Crystal record: CdZn6O7 (R3m)

CdZn6O7 was derived from MgZn6O7 (R3m; itself made from ZnO by substitution) by replacing Mg by Cd.

We optimised the atoms and lattice with plane-wave PBEsol in Quantum ESPRESSO, keeping the symmetry. We then ran rev-vdW-DF2 (VASP) on the result. For comparison we relaxed it with the machine-learned potential MACE-MPA-0.

Computing times, on virtual CPUs of a shared server
Method | k-points | One run
PBEsol (Quantum ESPRESSO) | 11×11×11 | 14 min on 16 CPUs
rev-vdW-DF2 (VASP) | 11×11×11 | not given
MACE-MPA-0 | n/a | under 1 s on 1 CPU
One run is the wall time to compute the 14-atom cell from scratch, at fixed geometry with those k-points, plus any analysis of its bands, orbitals and charges, which differs between methods.

The crystal is trigonal (R3m). Its primitive cell in fractional coordinates:
a, b, c = 3.25, 3.25, 18.954 Å; α, β, γ = 94.92°, 94.92°, 60°
O 0.3227 0.3227 0.9682
O 0.61 0.61 0.83
O 0.8972 0.8972 0.6917
O 0.1734 0.1734 0.5203
O 0.4611 0.4611 0.3833
O 0.7483 0.7483 0.2449
O 0.0355 0.0355 0.1066
Cd 0.8585 0.8585 0.5754
Zn 0.0008 0.0008 0.0024
Zn 0.288 0.288 0.864
Zn 0.5752 0.5752 0.7257
Zn 0.1392 0.1392 0.4176
Zn 0.4264 0.4264 0.2792
Zn 0.7136 0.7136 0.1407

Zn has 4 O at 1.94 to 1.98 Å; Cd has 4 O at 2.14 to 2.19 Å.

Band gap (eV): PBEsol gives 0.12, rev-vdW-DF2 gives 0.20
Formation energy (eV/atom): PBEsol gives −1.377, MACE-MPA-0 gives −1.487
Volume per atom (Å³): PBEsol gives 12.33, MACE-MPA-0 gives 13.00
Bulk modulus (GPa): MACE-MPA-0 gives 119

The PBEsol gap is so narrow that the bands may be crossed or inverted.

At 0 K, MACE-MPA-0 finds no imaginary vibration in a supercell of 56 atoms.